Orthorhombic ZrRu2Nb2N5 from first principles

This crystal was built from ZrTi2Nb2N5 (Imm2; itself made from TiN by substitution) by replacing Ti by Ru.

Our DFT code relaxed the cell in PBE, with our DFT code's soft PAW datasets, plane waves to 420 eV, Gaussian smearing of 0.1 eV. A copy was also relaxed with the machine-learned potential PET-OMat-S.

Computing times, on virtual CPUs of a shared Intel Xeon (Granite Rapids) server
Method | k-points | One run
PBE (our DFT code) | 10×10×10 | 3.4 min on 2 CPUs
r2SCAN (our DFT code) | 10×10×10 | 5.5 min on 1 CPU
PET-OMat-S | n/a | under 1 s on 1 CPU
One run is the wall time to compute the 10-atom cell from scratch, at fixed geometry with those k-points, plus any analysis of its bands, orbitals and charges, which differs between methods.

A machine-learned potential finds that this structure, once disturbed, distorts and gains at least 32 meV per atom. The density of states is a broadened average over interpolated bands, and can be 20% or more from the value at the Fermi level itself.

data_ZrRu2Nb2N5
_symmetry_space_group_name_H-M 'Imm2'
_symmetry_Int_Tables_number 44
_cell_length_a 3.256
_cell_length_b 4.382
_cell_length_c 14.892
_cell_angle_alpha 90
_cell_angle_beta 90
_cell_angle_gamma 90
loop_
_atom_site_label
_atom_site_fract_x
_atom_site_fract_y
_atom_site_fract_z
N1 0 0.5 0.2166
N2 0.5 0 0.2856
N3 0 0.5 0.4004
N4 0 0.5 0.0002
N5 0.5 0 0.0951
Ru1 0 0 0.1914
Ru2 0 0 0.8084
Zr1 0 0 0.6107
Nb1 0 0 0.9975
Nb2 0 0 0.3942

Property | PBE | PET-OMat-S
Formation energy (eV/atom) | −0.493 | −0.528
Volume per atom (Å³) | 10.63 | 10.67
Density of states at E_F (states/eV per atom) | 0.52 | n/a

It has no band gap in PBE, and the states at the Fermi level are mainly Nb d and Ru d. Local-orbital PBE in the program SIESTA disagrees on the formation energy, giving −0.750 eV/atom.

At 0 K, PET-OMat-S finds it unstable, with imaginary vibration at the zone centre (down to 207i cm⁻¹).